Monoclinic ScAl2B5P8 from first principles

This crystal was built from Al3B5N8 (Cm; itself made from BN by substitution) by replacing 33.3% of the Al by Sc in an ordered pattern, then replacing N by P.

How was it computed?
r2SCAN: meta-GGA DFT (VASP), gave the structure
PBE0: hybrid DFT (Quantum ESPRESSO), at the r2SCAN geometry
PBEsol: plane-wave DFT (VASP), relaxed for itself

Computing times, on virtual CPUs of a shared Intel Xeon server
Method | k-points | One run
r2SCAN (VASP) | 4×4×4 | not given
r2SCAN (GPAW) | 4×4×4 | 9.3 min on 8 CPUs
PBEsol (VASP) | 4×4×4 | not given
PBE0 (Quantum ESPRESSO) | 2×2×3 | not given
One run is the wall time to compute the 16-atom cell from scratch, at fixed geometry with those k-points, plus any analysis of its bands, orbitals and charges, which differs between methods.

The formation energy's elemental references include orthorhombic P.

What does the calculation predict?
Method | Band gap (eV) | Formation energy (eV/atom) | Volume per atom (Å³) | Harmonic-mean electron mass (m_e)
r2SCAN | 0.62 | −0.265 | 14.95 | 0.349
PBE0 | 1.77 | n/a | n/a | n/a
PBEsol | 0.30 | −0.197 | 14.59 | 0.340

In r2SCAN the gap is direct; the valence edge is mainly P p.

What is known of its stability?
At 0 K, the machine-learned potential PET-OMAD-S finds no imaginary vibration at the zone centre.

Where are the atoms?
data_ScAl2B5P8
_symmetry_space_group_name_H-M 'Cm'
_symmetry_Int_Tables_number 8
_cell_length_a 11.849
_cell_length_b 6.975
_cell_length_c 6.239
_cell_angle_alpha 90
_cell_angle_beta 111.88
_cell_angle_gamma 90
loop_
_atom_site_label
_atom_site_fract_x
_atom_site_fract_y
_atom_site_fract_z
B1 0.2401 0.2701 0.9889
B2 0.7487 0 0.5005
B3 0.4981 0.261 0.4907
P1 0.7977 0 0.849
P2 0.2934 0 0.9358
P3 0.3082 0.2915 0.3399
P4 0.0594 0.2526 0.8395
P5 0.0729 0 0.4121
P6 0.566 0 0.4032
Sc1 0.3079 0 0.5528
Al1 0.0047 0 0.0143
Al2 0.4975 0 0.0139